Relaxed structures: Y2Ti2O3S3

Hydrostatic pressure was applied to Y2Ti2O3S3. The atoms and the lattice relaxed at each pressure.

Y2Ti2O3S3 (P-4m2), at 2.5 GPa, spin-polarized, relaxed in PBEsol (Quantum ESPRESSO):
{"group": "P-4m2", "cell": {"a": 3.647, "c": 12.149}, "sites": [["O", "1a", 0, 0, 0], ["O", "2g", 0, 0.5, 0.8663], ["S", "1d", 0, 0, 0.5], ["S", "2g", 0, 0.5, 0.2936], ["Ti", "2e", 0, 0, 0.1737], ["Y", "1b", 0.5, 0.5, 0], ["Y", "1c", 0.5, 0.5, 0.5]]}

Y2Ti2O3S3 (P-4m2), at 5 GPa, spin-polarized, relaxed in PBEsol (Quantum ESPRESSO):
{"group": "P-4m2", "cell": {"a": 3.626, "c": 12.019}, "sites": [["O", "1a", 0, 0, 0], ["O", "2g", 0, 0.5, 0.8653], ["S", "1d", 0, 0, 0.5], ["S", "2g", 0, 0.5, 0.296], ["Ti", "2e", 0, 0, 0.1751], ["Y", "1b", 0.5, 0.5, 0], ["Y", "1c", 0.5, 0.5, 0.5]]}

Y2Ti2O3S3 (P-4m2), at 7.5 GPa, spin-polarized, relaxed in PBEsol (Quantum ESPRESSO):
{"group": "P-4m2", "cell": {"a": 3.608, "c": 11.904}, "sites": [["O", "1a", 0, 0, 0], ["O", "2g", 0, 0.5, 0.8645], ["S", "1d", 0, 0, 0.5], ["S", "2g", 0, 0.5, 0.2979], ["Ti", "2e", 0, 0, 0.1763], ["Y", "1b", 0.5, 0.5, 0], ["Y", "1c", 0.5, 0.5, 0.5]]}
